Relaxed structures: In7P6Sb

In In7P6Sb, one In atom in 21 (site 5 of 7) was replaced by Mg, Cd or Pb. All runs used one cell of 42 atoms, in which the atoms and the lattice relaxed.

In7P6Sb (Cm), relaxed in r2SCAN:
{"group": "Cm", "cell": {"a": 7.338, "b": 4.237, "c": 24.449, "beta": 95.75}, "sites": [["In", "2a", 0.074, 0.5, 0.7218], ["In", "2a", 0.1388, 0, 0.4165], ["In", "2a", 0.213, 0.5, 0.139], ["In", "2a", 0.2869, 0, 0.8609], ["In", "2a", 0.3609, 0.5, 0.5825], ["In", "2a", 0.426, 0, 0.2781], ["In", "2a", 0.5, 0.5, 0.9999], ["P", "2a", 0.0388, 0.5, 0.6162], ["P", "2a", 0.104, 0, 0.3121], ["P", "2a", 0.1779, 0.5, 0.0337], ["P", "2a", 0.2518, 0, 0.7555], ["P", "2a", 0.3909, 0, 0.1729], ["P", "2a", 0.4648, 0.5, 0.8946], ["Sb", "2a", 0.3221, 0.5, 0.4664]]}

In7P6Sb (Cm), relaxed in PBEsol:
{"group": "Cm", "cell": {"a": 7.3, "b": 4.215, "c": 24.33, "beta": 95.75}, "sites": [["In", "2a", 0, 0, 0.9999], ["In", "2a", 0.074, 0.5, 0.7219], ["In", "2a", 0.1388, 0, 0.4163], ["In", "2a", 0.213, 0.5, 0.1389], ["In", "2a", 0.2869, 0, 0.8609], ["In", "2a", 0.3609, 0.5, 0.5826], ["In", "2a", 0.426, 0, 0.2781], ["P", "2a", 0.0388, 0.5, 0.6163], ["P", "2a", 0.104, 0, 0.312], ["P", "2a", 0.1779, 0.5, 0.0337], ["P", "2a", 0.2519, 0, 0.7555], ["P", "2a", 0.3909, 0, 0.1728], ["P", "2a", 0.4648, 0.5, 0.8946], ["Sb", "2a", 0.3222, 0.5, 0.4666]]}

In7P6Sb (Cm), relaxed in HSE06:
{"group": "Cm", "cell": {"a": 7.335, "b": 4.233, "c": 24.355, "beta": 95.76}, "sites": [["In", "2a", 0.0734, 0.5, 0.7212], ["In", "2a", 0.1396, 0, 0.4176], ["In", "2a", 0.2133, 0.5, 0.1395], ["In", "2a", 0.2865, 0, 0.8606], ["In", "2a", 0.3601, 0.5, 0.5814], ["In", "2a", 0.4266, 0, 0.279], ["In", "2a", 0.4998, 0.5, 0], ["P", "2a", 0.0382, 0.5, 0.6157], ["P", "2a", 0.1045, 0, 0.3126], ["P", "2a", 0.1779, 0.5, 0.0338], ["P", "2a", 0.2515, 0, 0.7551], ["P", "2a", 0.3913, 0, 0.1732], ["P", "2a", 0.4645, 0.5, 0.8945], ["Sb", "2a", 0.3226, 0.5, 0.4658]]}

In7P6Sb (Cm), relaxed in HISS:
{"group": "Cm", "cell": {"a": 7.287, "b": 4.207, "c": 24.216, "beta": 95.78}, "sites": [["In", "2a", 0.0738, 0.5, 0.7213], ["In", "2a", 0.1399, 0, 0.4174], ["In", "2a", 0.213, 0.5, 0.1394], ["In", "2a", 0.287, 0, 0.8606], ["In", "2a", 0.3599, 0.5, 0.5816], ["In", "2a", 0.426, 0, 0.2788], ["In", "2a", 0.5, 0.5, 0], ["P", "2a", 0.0381, 0.5, 0.6157], ["P", "2a", 0.1039, 0, 0.3125], ["P", "2a", 0.1779, 0.5, 0.0338], ["P", "2a", 0.2518, 0, 0.7552], ["P", "2a", 0.391, 0, 0.1732], ["P", "2a", 0.4649, 0.5, 0.8945], ["Sb", "2a", 0.3228, 0.5, 0.4659]]}

Mg substituting for In (site 5 of 7) in In7P6Sb (Cm), 1 in 21, relaxed in r2SCAN:
42
Lattice="0 7.2881 0.0001 -6.3113 3.6441 0 0 -2.429 24.4621" pbc="T T T"
P -2.1 1.213 0.826
P -4.211 4.857 0.826
P 0 4.864 0.826
In -2.095 1.21 3.388
In -4.216 4.854 3.389
In 0 4.869 3.388
P -4.193 2.421 4.221
P 0 2.446 4.221
P -2.118 6.065 4.221
In -4.195 2.422 6.784
In 0 2.444 6.784
In -2.116 6.066 6.784
P 0 0 7.505
P -2.104 3.644 7.68
P -4.208 7.288 7.68
Mg 0 -0.001 9.935
In -2.104 3.643 10.247
In -4.208 7.287 10.247
Sb -1.973 1.139 11.44
Sb -4.338 4.783 11.44
Sb 0 5.009 11.44
In -2.111 1.22 14.257
In -4.2 4.864 14.257
In 0 4.851 14.258
P -4.21 2.432 15.1
P 0 2.427 15.1
P -2.101 6.076 15.1
In -4.207 2.429 17.664
In 0 2.431 17.664
In -2.105 6.073 17.664
P 0 0.001 18.496
P -2.104 3.644 18.498
P -4.207 7.288 18.498
In 0 0.002 21.058
In -2.105 3.643 21.061
In -4.206 7.287 21.061
P -2.103 1.215 21.896
P -4.208 4.859 21.896
P 0 4.859 21.887
In 0 4.859 24.447
In -2.104 1.215 24.459
In -4.208 4.859 24.459

Mg substituting for In (site 5 of 7) in In7P6Sb (Cm), 1 in 21, relaxed in PBEsol:
42
Lattice="0 7.2454 -0.0009 -6.2742 3.6227 -0.0004 0 -2.4181 24.366" pbc="T T T"
In -2.091 3.623 -0.003
In -4.183 7.246 -0.003
P -2.086 1.205 0.822
P -4.188 4.828 0.822
P 0 4.837 0.822
In -2.08 1.2 3.372
In -4.194 4.823 3.372
In 0 4.843 3.371
P -4.164 2.404 4.202
P 0 2.436 4.202
P -2.11 6.026 4.201
In -4.155 2.397 6.753
In 0 2.446 6.753
In -2.12 6.02 6.752
P 0 -0.001 7.414
P -2.092 3.621 7.667
P -4.183 7.244 7.666
Mg 0 -0.002 9.83
In -2.092 3.622 10.23
In -4.182 7.244 10.23
Sb -1.929 1.113 11.405
Sb -4.345 4.736 11.404
Sb 0 5.016 11.402
In -2.098 1.208 14.207
In -4.176 4.831 14.206
In 0 4.82 14.203
P -4.185 2.413 15.045
P 0 2.411 15.045
P -2.089 6.036 15.044
In -4.181 2.412 17.596
In 0 2.417 17.596
In -2.093 6.035 17.596
P 0 0 18.424
P -2.092 3.621 18.429
P -4.182 7.244 18.429
In 0 0 20.974
In -2.094 3.619 20.978
In -4.181 7.242 20.978
P -2.091 1.205 21.812
P -4.183 4.828 21.812
P 0 4.829 21.799
In 0 4.829 24.345

Mg substituting for In (site 5 of 7) in In7P6Sb (Cm), 1 in 21, relaxed in HSE06:
42
Lattice="0 7.2787 0.0001 -6.3034 3.6393 0.0001 0 -2.4258 24.4487" pbc="T T T"
P -2.098 1.211 0.826
P -4.206 4.85 0.826
P 0 4.857 0.826
In -2.093 1.208 3.386
In -4.211 4.848 3.386
In 0 4.862 3.386
P -4.188 2.418 4.218
P 0 2.443 4.218
P -2.116 6.057 4.218
In -4.188 2.418 6.78
In 0 2.443 6.78
In -2.115 6.058 6.78
P 0 0 7.492
P -2.101 3.64 7.676
P -4.202 7.279 7.676
Mg 0 0 9.92
In -2.101 3.639 10.242
In -4.202 7.278 10.242
Sb -1.968 1.136 11.438
Sb -4.336 4.775 11.438
Sb 0 5.007 11.438
In -2.107 1.217 14.253
In 0 4.846 14.253
In -4.196 4.857 14.253
P -4.204 2.428 15.092
P 0 2.425 15.092
P -2.099 6.067 15.092
In -4.201 2.426 17.654
In 0 2.428 17.654
In -2.102 6.065 17.654
P 0 0.001 18.486
P -2.102 3.639 18.489
P -4.202 7.279 18.489
In 0 0.002 21.047
In -2.102 3.639 21.049
In -4.201 7.278 21.049
P -2.101 1.213 21.884
P -4.203 4.853 21.884
P 0 4.853 21.876
In -2.101 1.213 24.445
In -4.202 4.853 24.446
In 0 4.853 24.434

Cd substituting for In (site 5 of 7) in In7P6Sb (Cm), 1 in 21, relaxed in r2SCAN:
42
Lattice="0 7.2978 -0.0003 -6.3197 3.6489 -0.0001 0 -2.4335 24.4599" pbc="T T T"
P -2.103 1.215 0.824
P -4.216 4.864 0.824
P 0 4.869 0.824
In -2.099 1.212 3.386
In -4.22 4.861 3.386
In 0 4.873 3.386
P -4.201 2.426 4.217
P 0 2.446 4.217
P -2.119 6.074 4.217
In -4.203 2.427 6.781
In 0 2.443 6.781
In -2.116 6.076 6.781
P 0 0 7.516
P -2.107 3.649 7.662
P -4.213 7.298 7.662
Cd 0 0 9.979
In -2.107 3.648 10.217
In -4.213 7.297 10.217
Sb -2.023 1.168 11.437
Sb -4.296 4.817 11.437
Sb 0 4.961 11.437
In -2.113 1.219 14.263
In -4.207 4.868 14.263
In 0 4.857 14.262
P -4.216 2.434 15.102
P 0 2.429 15.102
P -2.103 6.083 15.102
In -4.213 2.432 17.667
In 0 2.432 17.667
In -2.107 6.081 17.667
P 0 0 18.498
P -2.107 3.648 18.498
P -4.213 7.297 18.498
In 0 0 21.06
In -2.108 3.647 21.06
In -4.212 7.296 21.06
P -2.107 1.215 21.894
P -4.213 4.864 21.894
P 0 4.864 21.886
In 0 4.864 24.446
In -2.107 1.215 24.457
In -4.213 4.864 24.456

Cd substituting for In (site 5 of 7) in In7P6Sb (Cm), 1 in 21, relaxed in PBEsol:
42
Lattice="0 7.2561 -0.0007 -6.285 3.628 -0.0004 0 -2.4211 24.3641" pbc="T T T"
P -2.091 1.207 0.821
P -4.194 4.835 0.82
P 0 4.842 0.82
In -2.087 1.204 3.37
In -4.198 4.832 3.369
In 0 4.847 3.369
P -4.177 2.411 4.2
P 0 2.433 4.199
P -2.108 6.039 4.199
In -4.173 2.408 6.75
In 0 2.438 6.75
In -2.112 6.036 6.749
P 0 -0.001 7.466
P -2.095 3.627 7.639
P -4.19 7.255 7.638
Cd 0 0 9.902
In -2.095 3.627 10.183
In -4.19 7.255 10.183
Sb -1.99 1.148 11.398
Sb -4.294 4.776 11.397
Sb 0 4.958 11.397
In -2.1 1.211 14.212
In -4.185 4.839 14.212
In 0 4.83 14.211
P -4.192 2.418 15.046
P 0 2.415 15.046
P -2.093 6.046 15.046
In -4.189 2.416 17.6
In 0 2.418 17.6
In -2.096 6.044 17.6
P 0 -0.001 18.426
P -2.095 3.626 18.429
P -4.19 7.254 18.428
In 0 -0.001 20.978
In -2.096 3.625 20.979
In -4.189 7.253 20.979
P -2.095 1.207 21.809
P -4.19 4.835 21.809
P 0 4.835 21.8
In 0 4.835 24.348
In -2.095 1.207 24.36
In -4.19 4.835 24.36

Cd substituting for In (site 5 of 7) in In7P6Sb (Cm), 1 in 21, relaxed in HSE06:
42
Lattice="0 7.2888 -0.0001 -6.3121 3.6444 -0.0001 0 -2.4299 24.4452" pbc="T T T"
P -2.101 1.213 0.823
P -4.211 4.857 0.823
P 0 4.863 0.823
In -2.097 1.211 3.383
In -4.215 4.855 3.383
In 0 4.867 3.383
P -4.196 2.423 4.214
P 0 2.443 4.214
P -2.116 6.067 4.214
In -4.198 2.424 6.776
In 0 2.441 6.776
In -2.114 6.068 6.776
P 0 0 7.508
P -2.104 3.644 7.657
P -4.208 7.289 7.657
Cd 0 0 9.974
In -2.104 3.644 10.212
In -4.208 7.289 10.212
Sb -2.023 1.168 11.435
Sb -4.29 4.812 11.435
Sb 0 4.954 11.434
In -2.11 1.218 14.256
In -4.202 4.862 14.256
In 0 4.852 14.255
P -4.211 2.431 15.093
P 0 2.426 15.093
P -2.101 6.075 15.093
In -4.208 2.429 17.656
In 0 2.43 17.656
In -2.104 6.073 17.656
P 0 0 18.487
P -2.104 3.644 18.487
P -4.208 7.288 18.487
In 0 0.001 21.047
In -2.105 3.643 21.047
In -4.207 7.288 21.047
P -2.104 1.215 21.88
P -4.208 4.859 21.88
P 0 4.859 21.873
In -2.104 1.214 24.441
In -4.208 4.859 24.441
In 0 4.859 24.431

Pb substituting for In (site 5 of 7) in In7P6Sb (Cm), 1 in 21, spin-polarized, relaxed in r2SCAN:
42
Lattice="0 7.3423 -0.0033 -6.3556 3.6712 -0.0016 0 -2.4583 24.5178" pbc="T T T"
P -2.114 1.224 0.804
P -4.241 4.895 0.803
P 0 4.9 0.803
In -2.111 1.219 3.366
In -4.245 4.89 3.365
In 0 4.904 3.364
P -4.224 2.441 4.191
P 0 2.463 4.191
P -2.131 6.112 4.189
In -4.225 2.44 6.75
In 0 2.462 6.75
In -2.131 6.111 6.748
P 0 0.001 7.48
P -2.119 3.671 7.629
P -4.237 7.343 7.627
Pb 0 -0.002 10.218
In -2.119 3.669 10.183
In -4.237 7.34 10.181
Sb -2.196 1.267 11.511
Sb 0 4.805 11.509
Sb -4.16 4.938 11.509
In -2.126 1.216 14.346
In -4.229 4.887 14.344
In 0 4.872 14.344
P -4.247 2.441 15.158
P 0 2.423 15.16
P -2.109 6.113 15.157
In -4.243 2.441 17.732
In 0 2.431 17.733
In -2.112 6.112 17.731
P -2.119 3.662 18.544
P -4.236 7.333 18.542
P 0 -0.008 18.564
In 0 -0.01 21.126
In -2.12 3.658 21.112
In -4.236 7.33 21.11
P -2.12 1.214 21.939
P -4.235 4.885 21.937
P 0 4.881 21.928
In -2.12 1.214 24.503
In -4.236 4.886 24.502
In 0 4.883 24.489

Pb substituting for In (site 5 of 7) in In7P6Sb (Cm), 1 in 21, spin-polarized, relaxed in PBEsol:
42
Lattice="0 7.3017 -0.0028 -6.3215 3.6509 -0.0014 0 -2.4431 24.4057" pbc="T T T"
P -2.103 1.217 0.801
P -4.219 4.868 0.799
P 0 4.873 0.799
In -4.222 4.861 3.349
In 0 4.874 3.349
In -2.1 1.21 3.35
P -4.204 2.426 4.172
P 0 2.445 4.172
P -2.118 6.077 4.17
In -4.206 2.428 6.718
In 0 2.443 6.717
In -2.116 6.079 6.716
P 0 0 7.476
P -2.107 3.651 7.583
P -4.214 7.302 7.581
In -2.105 3.646 10.119
In -4.217 7.297 10.117
Pb 0 -0.001 10.188
Sb -2.197 1.263 11.461
Sb 0 4.766 11.46
Sb -4.124 4.914 11.459
In -2.113 1.212 14.28
In -4.208 4.863 14.279
In 0 4.851 14.28
P -4.223 2.431 15.09
P 0 2.415 15.091
P -2.098 6.082 15.088
In -4.221 2.431 17.652
In 0 2.421 17.652
In -2.1 6.082 17.65
P 0 -0.004 18.482
P -2.108 3.645 18.46
P -4.214 7.296 18.458
In 0 -0.009 21.032
In -2.109 3.64 21.015
In -4.213 7.291 21.014
P -2.11 1.209 21.84
P -4.212 4.86 21.838
P 0 4.855 21.829
In -2.109 1.21 24.392
In -4.213 4.861 24.39
In 0 4.858 24.377

Pb substituting for In (site 5 of 7) in In7P6Sb (Cm), 1 in 21, spin-polarized, relaxed in HSE06:
42
Lattice="0 7.3342 -0.0004 -6.3512 3.6671 -0.0002 0 -2.4458 24.4828" pbc="T T T"
P -2.113 1.221 0.805
P -4.239 4.888 0.805
P 0 4.893 0.805
In -2.109 1.22 3.364
In -4.242 4.887 3.364
In 0 4.899 3.364
P -4.223 2.44 4.189
P 0 2.46 4.19
P -2.129 6.107 4.189
In -4.223 2.441 6.746
In 0 2.46 6.746
In -2.128 6.108 6.746
P 0 0.003 7.487
P -2.117 3.669 7.621
P -4.234 7.336 7.621
Pb 0 -0.005 10.21
In -2.12 3.667 10.17
In -4.232 7.334 10.17
Sb -2.189 1.265 11.489
Sb 0 4.799 11.489
Sb -4.162 4.932 11.489
In -2.126 1.226 14.325
In -4.225 4.893 14.325
In 0 4.877 14.324
P -4.245 2.449 15.134
P 0 2.43 15.134
P -2.106 6.116 15.133
In -4.24 2.446 17.706
In 0 2.436 17.706
In -2.111 6.113 17.705
P 0 -0.002 18.535
P -2.118 3.664 18.517
P -4.234 7.332 18.516
In 0 0 21.095
In -2.118 3.665 21.083
In -4.233 7.332 21.082
P -2.119 1.222 21.908
P -4.232 4.889 21.908
P 0 4.886 21.9
In -2.118 1.222 24.47
In -4.233 4.889 24.47
In 0 4.887 24.459

Pb substituting for In (site 5 of 7) in In7P6Sb (Cm), 1 in 21, spin-polarized, relaxed in HISS:
42
Lattice="0 7.2813 0.0009 -6.3059 3.6406 0.0005 0 -2.4239 24.3319" pbc="T T T"
P -2.097 1.212 0.8
P -4.209 4.852 0.8
P 0 4.858 0.8
In -2.093 1.209 3.343
In -4.213 4.85 3.344
In 0 4.865 3.343
P -4.19 2.42 4.162
P 0 2.444 4.163
P -2.116 6.06 4.163
In -4.191 2.42 6.704
In 0 2.443 6.704
In -2.115 6.06 6.704
P 0 0 7.414
P -2.102 3.641 7.582
P -4.204 7.281 7.583
Pb 0 0.002 10.132
In -2.103 3.64 10.12
In -4.203 7.281 10.121
Sb -2.168 1.252 11.424
Sb 0 4.778 11.421
Sb -4.138 4.892 11.424
In -2.113 1.222 14.237
In 0 4.846 14.235
In -4.193 4.863 14.237
P -4.217 2.437 15.044
P 0 2.416 15.042
P -2.089 6.077 15.044
In -4.211 2.433 17.597
In 0 2.423 17.596
In -2.095 6.074 17.597
P 0 0.004 18.423
P -2.103 3.643 18.404
P -4.203 7.284 18.405
In 0 0.005 20.965
In -2.103 3.643 20.952
In -4.203 7.284 20.953
P -2.104 1.218 21.775
P -4.202 4.859 21.775
P 0 4.855 21.765
In -2.103 1.218 24.32
In -4.202 4.858 24.32
In 0 4.856 24.306
